Zn2Ga3AlIn2 (Immm)

This crystal was modelled from Zn2Ga3Al3 (C2/m) by replacing 66.7% of the Al by In in an ordered pattern.

We optimised the atoms and lattice with plane-wave r2SCAN in our DFT code, keeping the symmetry. For comparison we relaxed it with the hybrid HSE06 (our DFT code), PBEsol (our DFT code) and the machine-learned potential SevenNet-l3i5.

Computing times, on virtual CPUs of a shared AMD EPYC server
Method | k-points | One run
r2SCAN (our DFT code) | 9×9×9 | 1.8 min on 1 CPU
r2SCAN (GPAW) | 9×9×9 | not given
PBEsol (our DFT code) | 9×9×9 | 65 s on 1 CPU
OFR2 (VASP) | 9×9×9 | not given
r2SCAN+SOC (our DFT code) | 9×9×9 | 89 s on 4 CPUs
LAK (VASP) | 9×9×9 | not given
HSE06 (our DFT code) | 7×7×7 | 2 min on 8 CPUs
SevenNet-l3i5 | n/a | under 1 s on 1 CPU
One run is the wall time to compute the 8-atom cell from scratch, at fixed geometry with those k-points, plus any analysis of its bands, orbitals and charges, which differs between methods.

HSE06 tends to make a metal's bands too wide and its moments too large, so a GGA is often nearer to measurement. The density of states is a broadened average over interpolated bands, and can be 20% or more from the value at the Fermi level itself.

Property | Method and value
Formation energy (eV/atom) | r2SCAN gives 0.152, HSE06 gives 0.101, PBEsol gives 0.093, SevenNet-l3i5 gives 0.093
Volume per atom (Å³) | r2SCAN gives 18.78, HSE06 gives 19.40, PBEsol gives 18.60, SevenNet-l3i5 gives 20.11
Density of states at E_F (states/eV per atom) | r2SCAN gives 0.32, HSE06 gives 0.28, PBEsol gives 0.33
Highest phonon at Γ (cm⁻¹) | PBEsol gives 182, SevenNet-l3i5 gives 128

It has no band gap in r2SCAN. It has none in HSE06 either. Local-orbital vdW-DF in the program SIESTA disagrees on the volume per atom, giving 22.10 Å³.

At 0 K, PBEsol finds almost no stiffness against one strain. In r2SCAN it is unstable against its elements.

The crystal is orthorhombic (Immm). Its primitive cell in POSCAR format:
Zn2Ga3AlIn2
1.0
-0.0001 -4.1776 0.0004
-0.9595 0.0004 4.0936
-8.808 2.089 0.0945
Al In Zn Ga
1 2 2 3
Direct
0.5 0.5 0
0.6314 0.8686 0.2628
0.3686 0.1314 0.7372
0.7504 0.2496 0.5009
0.2496 0.7504 0.4991
0 0 0
0.8718 0.6282 0.7436
0.1282 0.3718 0.2564